Relaxed structures: LaYAl2O6

In LaYAl2O6, one Al atom in 8 was replaced by Ge or Pb. All runs used one cell of 40 atoms, in which the atoms and the lattice relaxed.

Ge substituting for Al in LaYAl2O6 (Imm2), 1 in 8, relaxed in PBE (VASP):
40
Lattice="-5.381 -0.0007 5.393 -5.381 0.0007 -5.393 5.381 -7.5039 0.0009" pbc="T T T"
O -1.295 -5.341 -4.093
O -4.075 -2.142 -4.09
O 0 -7.499 -3.011
La -2.691 -3.74 -2.752
Al 0 -5.632 -2.692
Al -5.38 -1.872 -2.689
Y -2.691 -0.032 -2.572
O -5.378 -3.761 -2.249
O -0.003 -3.761 -2.249
O -3.976 -5.962 -1.401
O -1.405 -5.962 -1.401
O 1.39 -5.909 -1.405
O -6.771 -1.601 -1.386
O -3.993 -1.606 -1.385
O -1.388 -1.606 -1.385
O -2.691 -3.762 -0.357
Ge -2.691 -5.627 -0.002
Al 2.691 -5.624 0.002
Al -8.072 -1.876 0.001
Al -2.691 -1.879 0.01
La -5.352 -0.014 -0.003
La -0.029 -0.014 -0.003
Y -5.424 -3.709 0.064
Y 0.043 -3.709 0.064
O 2.691 -7.503 0.429
O -2.691 -7.486 0.496
O -4.087 -5.305 1.272
O -1.294 -5.305 1.272
O 1.295 -5.342 1.3
O -4.074 -2.154 1.305
O -1.307 -2.154 1.305
O -6.687 -2.142 1.303
O 0 -7.5 2.382
Al 0 -5.632 2.701
La -2.691 -3.735 2.713
Al -5.382 -1.873 2.704
Y -2.691 -0.05 2.732
O -1.39 -5.909 3.988
O -3.991 -1.601 4.007
O -2.691 -3.75 5.093

Pb substituting for Al in LaYAl2O6 (Imm2), 1 in 8, spin-polarized, relaxed in PBE (VASP):
40
Lattice="-5.4279 0.0385 5.4591 -5.4279 -0.0385 -5.4591 5.4279 -7.7693 -0.0542" pbc="T T T"
O -1.314 -5.532 -4.247
O -4.119 -2.418 -4.14
O -5.244 -0.043 -3.182
Al 0.015 -5.866 -2.786
La -2.714 -3.971 -2.822
Al -5.375 -1.959 -2.729
Y -2.714 -0.035 -2.536
O -5.336 -3.874 -2.166
O -0.092 -3.874 -2.166
O -4.09 -6.411 -1.708
O -1.338 -6.411 -1.708
O 1.408 -6.165 -1.463
O -6.812 -1.644 -1.42
O -4.031 -1.555 -1.401
O -1.397 -1.555 -1.401
O -2.714 -3.674 -0.461
Al 2.714 -5.812 -0.059
Pb -2.714 -5.873 -0.016
Al -8.142 -2.004 0.023
Al -2.714 -1.897 -0.012
La -5.378 -0.043 -0.047
La -0.05 -0.043 -0.047
Y -5.491 -3.804 0.095
Y 0.063 -3.804 0.095
O 2.714 -7.759 0.393
O -8.142 -0.271 0.667
O 1.314 -5.493 1.212
O -6.737 -2.38 1.319
O -4.115 -2.163 1.341
O -1.313 -2.163 1.341
O -4.25 -5.187 1.431
O -1.178 -5.187 1.431
O -5.612 -0.004 2.277
Al -0.015 -5.828 2.674
La -2.714 -3.767 2.734
Al -5.481 -1.921 2.73
Y -2.714 -0.122 2.732
O -1.408 -6.126 3.996
O -4.044 -1.605 4.039
O -2.714 -3.836 5.07
